Relaxed structures: Pt4CoCuAl6

Biaxial strain was applied to Pt4CoCuAl6 in the (001) plane. Positive strain is tensile. The atoms and the rest of the lattice relaxed, so that the only stress is the imposed one.

Pt4CoCuAl6 (I4/mmm), -1% biaxial strain in the (001) plane, relaxed in r2SCAN (VASP):
{"group": "I4/mmm", "cell": {"a": 4.267, "c": 17.909}, "sites": [["Al", "4d", 0, 0.5, 0.25], ["Al", "8g", 0, 0.5, 0.0765], ["Co", "2b", 0, 0, 0.5], ["Cu", "2a", 0, 0, 0], ["Pt", "4e", 0, 0, 0.1684], ["Pt", "4e", 0, 0, 0.3413]]}

Pt4CoCuAl6 (I4/mmm), -1% biaxial strain in the (001) plane, relaxed in PBEsol (VASP):
{"group": "I4/mmm", "cell": {"a": 4.258, "c": 17.915}, "sites": [["Al", "4d", 0, 0.5, 0.25], ["Al", "8g", 0, 0.5, 0.0765], ["Co", "2b", 0, 0, 0.5], ["Cu", "2a", 0, 0, 0], ["Pt", "4e", 0, 0, 0.1681], ["Pt", "4e", 0, 0, 0.3411]]}

Pt4CoCuAl6 (I4/mmm), -0.5% biaxial strain in the (001) plane, relaxed in r2SCAN (VASP):
{"group": "I4/mmm", "cell": {"a": 4.289, "c": 17.769}, "sites": [["Al", "4d", 0, 0.5, 0.25], ["Al", "8g", 0, 0.5, 0.0768], ["Co", "2b", 0, 0, 0.5], ["Cu", "2a", 0, 0, 0], ["Pt", "4e", 0, 0, 0.1685], ["Pt", "4e", 0, 0, 0.3406]]}

Pt4CoCuAl6 (I4/mmm), -0.5% biaxial strain in the (001) plane, relaxed in PBEsol (VASP):
{"group": "I4/mmm", "cell": {"a": 4.28, "c": 17.771}, "sites": [["Al", "4d", 0, 0.5, 0.25], ["Al", "8g", 0, 0.5, 0.0768], ["Co", "2b", 0, 0, 0.5], ["Cu", "2a", 0, 0, 0], ["Pt", "4e", 0, 0, 0.1682], ["Pt", "4e", 0, 0, 0.3403]]}

Pt4CoCuAl6 (I4/mmm), +0.5% biaxial strain in the (001) plane, relaxed in r2SCAN (VASP):
{"group": "I4/mmm", "cell": {"a": 4.332, "c": 17.506}, "sites": [["Al", "4d", 0, 0.5, 0.25], ["Al", "8g", 0, 0.5, 0.0772], ["Co", "2b", 0, 0, 0.5], ["Cu", "2a", 0, 0, 0], ["Pt", "4e", 0, 0, 0.1684], ["Pt", "4e", 0, 0, 0.3397]]}

Pt4CoCuAl6 (I4/mmm), +0.5% biaxial strain in the (001) plane, relaxed in PBEsol (VASP):
{"group": "I4/mmm", "cell": {"a": 4.323, "c": 17.509}, "sites": [["Al", "4d", 0, 0.5, 0.25], ["Al", "8g", 0, 0.5, 0.0772], ["Co", "2b", 0, 0, 0.5], ["Cu", "2a", 0, 0, 0], ["Pt", "4e", 0, 0, 0.1682], ["Pt", "4e", 0, 0, 0.3394]]}

Pt4CoCuAl6 (I4/mmm), +1% biaxial strain in the (001) plane, relaxed in r2SCAN (VASP) (doubtful):
{"group": "I4/mmm", "cell": {"a": 4.353, "c": 17.393}, "sites": [["Al", "4d", 0, 0.5, 0.25], ["Al", "8g", 0, 0.5, 0.0774], ["Co", "2b", 0, 0, 0.5], ["Cu", "2a", 0, 0, 0], ["Pt", "4e", 0, 0, 0.1681], ["Pt", "4e", 0, 0, 0.3394]]}

Pt4CoCuAl6 (I4/mmm), +1% biaxial strain in the (001) plane, relaxed in PBEsol (VASP):
{"group": "I4/mmm", "cell": {"a": 4.344, "c": 17.39}, "sites": [["Al", "4d", 0, 0.5, 0.25], ["Al", "8g", 0, 0.5, 0.0774], ["Co", "2b", 0, 0, 0.5], ["Cu", "2a", 0, 0, 0], ["Pt", "4e", 0, 0, 0.168], ["Pt", "4e", 0, 0, 0.3392]]}

Pt4CoCuAl6 (I4/mmm), +1% biaxial strain in the (001) plane, other dimensions held, relaxed in r2SCAN (VASP):
{"group": "I4/mmm", "cell": {"a": 4.353, "c": 17.633}, "sites": [["Al", "4d", 0, 0.5, 0.25], ["Al", "8g", 0, 0.5, 0.0774], ["Co", "2b", 0, 0, 0.5], ["Cu", "2a", 0, 0, 0], ["Pt", "4e", 0, 0, 0.169], ["Pt", "4e", 0, 0, 0.3402]]}

Pt4CoCuAl6 (I4/mmm), +1% biaxial strain in the (001) plane, other dimensions held, relaxed in PBEsol (VASP):
{"group": "I4/mmm", "cell": {"a": 4.344, "c": 17.64}, "sites": [["Al", "4d", 0, 0.5, 0.25], ["Al", "8g", 0, 0.5, 0.0774], ["Co", "2b", 0, 0, 0.5], ["Cu", "2a", 0, 0, 0], ["Pt", "4e", 0, 0, 0.1688], ["Pt", "4e", 0, 0, 0.34]]}
